Hf2ZrMoN4 (Pmm2)

This crystal was modelled from Hf2ZrTiN4 (Pmm2; itself made from HfN by substitution) by replacing Ti by Mo.

The geometry is from PBE (VASP, 520 eV cutoff) under symmetry constraints. Values from the machine-learned potential MACE-MPA-0 follow a separate relaxation.

Computing times, on virtual CPUs of a shared server
Method | k-points | One run
PBE (VASP) | 11×8×6 | 2.7 min on 2 CPUs
r2SCAN (VASP) | 11×8×6 | 11 min on 2 CPUs
HSE06 (VASP) | 6×5×3 | 21 min on 16 CPUs
MACE-MPA-0 | n/a | under 1 s on 1 CPU
One run is the wall time to compute the 8-atom cell from scratch, at fixed geometry with those k-points, plus any analysis of its bands, orbitals and charges, which differs between methods.

A machine-learned potential finds that this structure, once disturbed, distorts and gains at least 6 meV per atom. The density of states is a broadened average over interpolated bands, and can be 20% or more from the value at the Fermi level itself.

data_Hf2ZrMoN4
_symmetry_space_group_name_H-M 'Pmm2'
_symmetry_Int_Tables_number 25
_cell_length_a 3.194
_cell_length_b 4.508
_cell_length_c 6.384
_cell_angle_alpha 90
_cell_angle_beta 90
_cell_angle_gamma 90
loop_
_atom_site_label
_atom_site_fract_x
_atom_site_fract_y
_atom_site_fract_z
N1 0 0.5 0.9977
N2 0.5 0 0.7574
N3 0 0.5 0.5161
N4 0.5 0 0.2406
Mo1 0 0 0.4752
Zr1 0.5 0.5 0.2652
Hf1 0 0 0.0036
Hf2 0.5 0.5 0.7442

Formation energy (eV/atom): PBE gives −1.372, MACE-MPA-0 gives −1.431
Volume per atom (Å³): PBE gives 11.49, MACE-MPA-0 gives 11.58
Density of states at E_F (states/eV per atom): PBE gives 0.35

It has no band gap in PBE, and the states at the Fermi level are mainly Mo d and Hf d.

At 0 K, MACE-MPA-0 finds it unstable, with imaginary vibration at the zone centre (down to 64i cm⁻¹).